BaAl2SnO6 (Imm2)

This crystal was built from BaAl2ZrO6 (Imm2; itself made from LaAlO3 by substitution) by replacing Zr by Sn.

How was it computed?
PBE: plane-wave DFT (VASP), gave the structure
SevenNet-0: machine-learned potential, relaxed for itself

Computing times, on virtual CPUs of a shared server
Method | k-points | One run
PBE (VASP) | 7×7×7 | 3.7 min on 1 CPU
SevenNet-0 | n/a | under 1 s on 1 CPU
One run is the wall time to compute the 10-atom cell from scratch, at fixed geometry with those k-points, plus any analysis of its bands, orbitals and charges, which differs between methods.

A machine-learned potential finds that this structure, once disturbed, distorts and gains at least 7 meV per atom.

Where are the atoms?
data_BaAl2SnO6
_symmetry_space_group_name_H-M 'Imm2'
_symmetry_Int_Tables_number 44
_cell_length_a 5.615
_cell_length_b 7.652
_cell_length_c 5.338
_cell_angle_alpha 90
_cell_angle_beta 90
_cell_angle_gamma 90
loop_
_atom_site_label
_atom_site_fract_x
_atom_site_fract_y
_atom_site_fract_z
O1 0.2812 0.3011 0.2861
O2 0.5 0 0.0443
O3 0 0 0.347
Al1 0 0.2633 0.5026
Sn1 0 0 0.9554
Ba1 0 0.5 0.0038

Al has 6 O at 1.82 to 2.18 Å; Sn has 5 O at 2.09 to 2.15 Å.

What is known of its stability?
At 0 K, SevenNet-0 finds it unstable, with imaginary vibration at the zone centre (down to 109i cm⁻¹).

What does the calculation predict?
Property | Method and value
Band gap (eV) | PBE gives 0.98
Formation energy (eV/atom) | PBE gives −2.360, SevenNet-0 gives −2.398
Volume per atom (Å³) | PBE gives 11.47, SevenNet-0 gives 11.48
Harmonic-mean electron mass (m_e) | PBE gives 0.258
Harmonic-mean hole mass (m_e) | PBE gives 0.93

In PBE the gap is direct; the valence edge is mainly O p; the conduction edge is mainly O p, Sn s and O s.